Relaxed structures: TaNbS2Se2

One point defect at a time was put into a sheet of TaNbS2Se2: Se-on-S antisite; Ta vacancy. The perfect cell has 36 atoms. Its lattice was held, and the atoms relaxed.

A sheet of TaNbS2Se2, relaxed in PBEsol (VASP):
36
Lattice="11.6896 0 0 -5.8448 10.136 0 0 0 16.4233" pbc="T T F"
Se 0.968 1.689 6.51
Se 6.813 1.689 6.51
Se 0.968 5.068 6.51
Se 6.813 5.068 6.51
Se 0.968 8.447 6.51
Se 6.813 8.447 6.51
S 3.904 0 6.715
S 9.749 0 6.715
S -1.941 3.379 6.715
S 3.904 3.379 6.715
S -1.941 6.757 6.715
S 3.904 6.757 6.715
Ta 0 0 8.212
Ta 5.845 0 8.212
Nb 2.922 1.689 8.212
Nb 8.767 1.689 8.212
Ta 0 3.379 8.212
Ta 5.845 3.379 8.212
Nb -2.922 5.068 8.212
Nb 2.922 5.068 8.212
Ta 0 6.757 8.212
Ta 5.845 6.757 8.212
Nb -2.922 8.447 8.212
Nb 2.922 8.447 8.212
S 1.941 0 9.709
S 7.785 0 9.709
S 1.941 3.379 9.709
S 7.785 3.379 9.709
S 1.941 6.757 9.709
S 7.785 6.757 9.709
Se -0.968 1.689 9.914
Se 4.877 1.689 9.914
Se -0.968 5.068 9.914
Se 4.877 5.068 9.914
Se -0.968 8.447 9.914
Se 4.877 8.447 9.914

A neutral Se-on-S antisite in a sheet of TaNbS2Se2, 36-atom cell, relaxed in PBEsol (VASP):
36
Lattice="11.6896 0 0 -5.8448 10.136 0 0 0 16.4233" pbc="T T F"
Se 3.902 0 6.498
Se 0.954 1.684 6.513
Se 6.813 1.706 6.506
Se 0.979 5.053 6.527
Se 6.824 5.083 6.527
Se 0.968 8.43 6.506
Se 6.799 8.452 6.513
S 9.731 0 6.738
S -1.942 3.376 6.737
S 3.917 3.389 6.71
S -1.928 6.747 6.71
S 3.903 6.76 6.737
Ta 5.847 0 8.208
Ta 11.662 0 8.223
Nb 2.933 1.694 8.205
Nb 8.718 1.697 8.223
Ta 0.01 3.346 8.222
Ta 5.858 3.405 8.217
Nb 2.954 5.048 8.222
Nb -2.891 5.088 8.222
Ta 0.013 6.731 8.217
Ta 5.855 6.79 8.222
Nb -2.912 8.442 8.205
Nb 2.873 8.439 8.223
S 1.948 0 9.684
S 7.769 0 9.724
S 1.948 3.368 9.715
S 7.785 3.393 9.724
S 1.94 6.743 9.724
S -3.897 6.768 9.715
Se 4.877 1.688 9.901
Se 10.705 1.685 9.923
Se -0.956 5.06 9.928
Se 4.888 5.076 9.928
Se -0.967 8.448 9.901
Se 4.86 8.451 9.923

A neutral Ta vacancy in a sheet of TaNbS2Se2, 36-atom cell, relaxed in PBEsol (VASP):
35
Lattice="11.6896 0 0 -5.8448 10.136 0 0 0 16.4233" pbc="T T F"
Se 0.977 5.035 6.513
Se 6.822 5.101 6.513
Se 0.955 1.637 6.56
Se 6.796 1.711 6.561
Se 0.951 8.425 6.561
Se -4.89 8.499 6.56
S 3.897 0 6.716
S 9.734 0 6.743
S -1.932 3.362 6.713
S 3.908 3.383 6.74
S -1.937 6.753 6.74
S 3.912 6.774 6.713
Ta 5.845 0 8.212
Nb 2.843 1.638 8.219
Nb 8.846 1.638 8.204
Ta 0 3.258 8.212
Ta 5.845 3.481 8.212
Nb -2.922 5.068 8.212
Nb 2.922 5.068 8.212
Ta 0 6.655 8.212
Ta 5.845 6.878 8.212
Nb -3.001 8.498 8.219
Nb 3.001 8.498 8.204
S 1.956 0 9.681
S 7.793 0 9.707
S 1.932 3.362 9.711
S 7.782 3.383 9.683
S 1.937 6.753 9.683
S 7.777 6.774 9.711
Se 10.735 1.637 9.863
Se 4.894 1.711 9.862
Se -0.977 5.035 9.91
Se 4.868 5.101 9.91
Se -0.951 8.425 9.862
Se 4.89 8.499 9.863
